Relaxed structures: Ba3P

In Ba3P, one Ba atom in 18 was replaced by K, Sr or La. All runs used one cell of 24 atoms, in which the atoms and the lattice relaxed.

Ba3P (P-31m), relaxed in r2SCAN:
{"group": "P-31m", "cell": {"a": 8.202, "c": 8.103}, "sites": [["Ba", "6k", 0, 0.2929, 0.2498], ["P", "1a", 0, 0, 0], ["P", "1b", 0, 0, 0.5]]}

Ba3P (P-31m), relaxed in PBEsol:
{"group": "P-31m", "cell": {"a": 7.931, "c": 7.934}, "sites": [["Ba", "6k", 0, 0.2983, 0.2499], ["P", "1a", 0, 0, 0], ["P", "1b", 0, 0, 0.5]]}

K substituting for Ba in Ba3P (P-31m), 1 in 18, relaxed in r2SCAN:
24
Lattice="8.198 -0.0155 8.118 -4.1135 7.1249 8.1189 -4.0856 -7.1075 8.118" pbc="T T T"
P -0.004 0.008 4.086
Ba -2.857 -5.093 6.09
Ba 1.208 -2.092 6.089
Ba 5.839 -0.072 6.09
Ba -2.395 -0.032 6.106
Ba 1.225 2.058 6.106
K -2.857 4.949 6.094
P 0.003 -0.006 8.126
Ba -1.204 -2.087 10.143
Ba 2.41 -0.001 10.143
Ba -1.195 2.069 10.162
P 0.01 -0.018 12.171
Ba 1.207 -2.091 14.211
Ba -2.386 -0.024 14.188
Ba 1.214 2.054 14.188
P 0 0 16.207
P 4.051 -7.016 16.29
Ba -5.839 0.019 18.243
Ba -1.223 2.118 18.204
Ba 2.903 5.066 18.243
Ba 2.891 -5.007 18.313
Ba -1.196 -2.033 18.291
Ba 2.359 0.019 18.291
P -0.063 0.11 20.242

K substituting for Ba in Ba3P (P-31m), 1 in 18, relaxed in PBEsol:
24
Lattice="7.9353 -0.0069 7.9485 -3.9827 6.8983 7.9576 -3.9617 -6.8756 7.9485" pbc="T T T"
P -0.008 0.014 4.003
Ba -2.756 -4.874 5.951
Ba 1.189 -2.059 5.962
Ba 5.599 -0.05 5.951
Ba -2.359 -0.033 5.987
Ba 1.208 2.026 5.987
K -2.74 4.746 5.976
P 0.004 -0.008 7.962
Ba -1.187 -2.053 9.942
Ba 2.371 0.001 9.942
Ba -1.178 2.041 9.955
P 0.006 -0.011 11.924
Ba 1.186 -2.055 13.92
Ba -2.356 -0.015 13.898
Ba 1.191 2.033 13.898
P 3.91 -6.772 15.94
P -0.008 0.013 15.876
Ba -1.21 2.096 17.828
Ba 2.769 -4.796 17.933
Ba -1.184 -1.995 17.91
Ba -5.622 0.025 17.871
Ba 2.32 0.028 17.91
Ba 2.789 4.882 17.871
P -0.066 0.114 19.828

Sr substituting for Ba in Ba3P (P-31m), 1 in 18, relaxed in r2SCAN:
24
Lattice="8.1738 0.0421 8.0686 -4.0718 7.0525 8.0898 -4.1234 -7.0577 8.0686" pbc="T T T"
P 0.001 -0.002 4.026
Ba -2.421 0.093 6.037
Ba 1.13 2.143 6.037
Ba -2.899 -4.993 6.051
Ba 1.185 -2.053 6.068
Ba 5.773 0.014 6.051
Sr -2.906 5.034 6.077
P -0.021 0.036 8.065
P -4.053 7.02 8.069
Ba -1.211 -2.051 10.081
Ba 2.382 0.023 10.081
Ba -1.218 2.11 10.083
P -0.02 0.035 12.114
Ba 1.186 -2.054 14.123
Ba -2.417 0.015 14.15
Ba 1.195 2.101 14.15
P -0.001 0.002 16.165
Ba 2.861 -4.956 18.139
Ba -1.186 -2.085 18.207
Ba -5.785 -0.012 18.158
Ba 2.399 -0.016 18.207
Ba -1.197 2.073 18.186
Ba 2.903 5.004 18.158
P 0.001 -0.002 20.218

Sr substituting for Ba in Ba3P (P-31m), 1 in 18, relaxed in PBEsol:
24
Lattice="7.9135 0.024 7.9054 -3.9414 6.8267 7.9107 -3.9776 -6.8413 7.9054" pbc="T T T"
P 0.002 -0.004 3.947
Ba -2.782 -4.795 5.926
Ba 1.177 -2.039 5.93
Ba 5.544 0.012 5.926
Ba -2.377 0.08 5.923
Ba 1.119 2.098 5.923
Sr -2.791 4.834 5.943
P -0.006 0.011 7.9
P -3.931 6.808 7.891
Ba -1.18 -2.042 9.875
Ba 2.359 0.001 9.875
Ba -1.191 2.062 9.872
P -0.01 0.017 11.859
Ba 1.179 -2.043 13.829
Ba -2.371 0 13.845
Ba 1.185 2.053 13.845
P 0.006 -0.011 15.823
Ba 2.762 -4.783 17.775
Ba -1.162 -2.07 17.817
Ba -5.549 -0.023 17.779
Ba 2.373 -0.029 17.817
Ba -1.17 2.026 17.814
Ba 2.794 4.794 17.779
P 0.013 -0.023 19.793

La substituting for Ba in Ba3P (P-31m), 1 in 18, relaxed in r2SCAN:
24
Lattice="8.1695 0.0282 8.0482 -4.0362 6.991 8.0253 -4.1091 -7.0609 8.0482" pbc="T T T"
P 0.016 -0.029 3.963
Ba -2.872 -4.942 6.046
Ba 1.189 -2.059 6.026
Ba 5.716 0.017 6.046
Ba -2.414 0.117 5.981
Ba 1.105 2.149 5.981
La -2.957 5.121 6.013
P -0.017 0.029 8.014
P -3.955 6.85 7.955
Ba -1.182 -2.074 10.031
Ba 2.387 -0.013 10.031
Ba -1.208 2.092 10.041
P -0.012 0.021 12.077
Ba 1.205 -2.088 14.062
Ba -2.414 -0.031 14.122
Ba 1.234 2.075 14.122
P 0.033 -0.057 16.14
Ba 2.885 -4.997 18.06
Ba -1.15 -2.197 18.125
Ba -5.685 -0.079 18.064
Ba 2.477 -0.103 18.125
Ba 2.911 4.883 18.064
Ba -1.151 1.994 18.153
P 0.097 -0.168 20.182

La substituting for Ba in Ba3P (P-31m), 1 in 18, relaxed in PBEsol:
24
Lattice="7.895 0.007 7.8902 -3.8788 6.7183 7.8281 -3.9536 -6.8338 7.8902" pbc="T T T"
P 0.038 -0.066 3.877
Ba -2.361 0.104 5.84
Ba 1.091 2.096 5.84
Ba -2.755 -4.753 5.947
Ba 1.188 -2.057 5.9
Ba 5.494 0.01 5.947
La -2.799 4.848 5.857
P -0.001 0.002 7.839
P -3.788 6.562 7.77
Ba -1.153 -2.061 9.815
Ba 2.361 -0.032 9.815
Ba -1.178 2.041 9.812
P -0.004 0.007 11.817
Ba 1.202 -2.082 13.753
Ba -2.357 -0.065 13.828
Ba 1.235 2.009 13.828
P 0.056 -0.097 15.792
Ba 2.794 -4.839 17.705
Ba -1.113 -2.197 17.741
Ba -5.402 -0.118 17.658
Ba 2.459 -0.134 17.741
Ba 2.803 4.619 17.658
Ba -1.102 1.908 17.793
P 0.135 -0.233 19.754
